Monoclinic Sn3GeS8 from first principles

This crystal was derived from Sn3GeSe8 (P-3m1; itself made from SnSe2 by substitution) by rearranging the Ge and Sn atoms into a pattern of space group P2/m, then replacing Se by S.

The geometry is from rev-vdW-DF2 (VASP, 500 eV cutoff) under symmetry constraints. Single-point runs followed with the hybrid PBE0@PBE (GPAW).

Computing times, on virtual CPUs of a shared server
Method | k-points | One run
rev-vdW-DF2 (VASP) | 4×7×2 | not given
PBE0@PBE (GPAW) | 2×4×1 | 97 s on 2 CPUs
One run is the wall time to compute the 12-atom cell from scratch, at fixed geometry with those k-points, plus any analysis of its bands, orbitals and charges, which differs between methods.

The PBE0@PBE k-mesh misses a band edge, which was reached by a step of 0.17 eV along the rev-vdW-DF2 bands. The formation energy's elemental references include the S8 molecule. In rev-vdW-DF2, the valence edge lies off the points of symmetry and was only roughly located, which at times puts the hole mass 10% or more off.

The crystal is monoclinic (P2/m). Its primitive cell in extended XYZ format, in Å:
12
Lattice="5.4416 -3.1417 -0.008 1.8128 3.1399 0 -0.0125 0.0072 11.69" pbc="T T T"
Ge 0 0 0
Sn -0.006 0.004 5.845
Sn 3.627 -0.001 -0.004
Sn 3.621 0.003 5.841
S 1.808 1.05 4.347
S 1.728 1.096 10.28
S 5.514 -1.09 1.402
S 5.434 -1.044 7.335
S 3.618 -2.089 4.329
S 3.702 -2.138 10.246
S 1.727 -0.997 1.435
S 1.811 -1.046 7.353

Sn has 6 S at 2.57 to 2.59 Å; Ge has 6 S at 2.46 to 2.49 Å.

Band gap (eV): rev-vdW-DF2 gives 0.83, PBE0@PBE gives 2.35
Formation energy (eV/atom): rev-vdW-DF2 gives −0.452
Volume per atom (Å³): rev-vdW-DF2 gives 22.19
Harmonic-mean hole mass (m_e): rev-vdW-DF2 gives 0.89

In rev-vdW-DF2 the gap is indirect; the valence edge is mainly S p; the conduction edge is mainly S p and Ge s. Local-orbital LDA in the program CP2K disagrees on the harmonic-mean hole mass, giving 0.38 m_e.